Relaxed structures: Ge3Si

One point defect at a time was put into Ge3Si: Si-on-Ge antisite (next to 3 Ge and 1 Si); Si interstitial. The perfect cell has 28 atoms. Its lattice was held, and the atoms relaxed.

A neutral Si-on-Ge antisite (next to 3 Ge and 1 Si) in Ge3Si (R3m), 28-atom cell, relaxed in PBEsol (GPAW):
{"group": "R3", "cell": {"a": 10.515, "c": 19.474}, "sites": [["Ge", "3a", 0, 0, 0.7128], ["Ge", "3a", 0, 0, 0.8393], ["Ge", "9b", 0.0474, 0.8099, 0.3791], ["Ge", "9b", 0.0483, 0.8103, 0.5058], ["Ge", "9b", 0.0484, 0.8094, 0.8823], ["Ge", "9b", 0.1428, 0.4277, 0.216], ["Ge", "9b", 0.1432, 0.4293, 0.7131], ["Ge", "9b", 0.1458, 0.4326, 0.8399], ["Si", "3a", 0, 0, 0.2159], ["Si", "3a", 0, 0, 0.3372], ["Si", "9b", 0.0473, 0.8093, 0.0058], ["Si", "9b", 0.1426, 0.4285, 0.3396]]}

A neutral Si interstitial in Ge3Si (R3m), 28-atom cell, relaxed in PBEsol (GPAW) (doubtful: the result may have an error that comes from the set-up or the analysis):
{"group": "R3", "cell": {"a": 10.515, "c": 19.474}, "sites": [["Ge", "3a", 0, 0, 0.4288], ["Ge", "3a", 0, 0, 0.5556], ["Ge", "3a", 0, 0, 0.939], ["Ge", "9b", 0.0463, 0.805, 0.6039], ["Ge", "9b", 0.0469, 0.8122, 0.228], ["Ge", "9b", 0.0496, 0.8135, 0.1021], ["Ge", "9b", 0.1378, 0.4222, 0.4371], ["Ge", "9b", 0.142, 0.4291, 0.563], ["Ge", "9b", 0.143, 0.429, 0.9387], ["Si", "3a", 0, 0, 0.0613], ["Si", "3a", 0, 0, 0.687], ["Si", "9b", 0.0482, 0.808, 0.7292], ["Si", "9b", 0.1445, 0.4275, 0.0609]]}
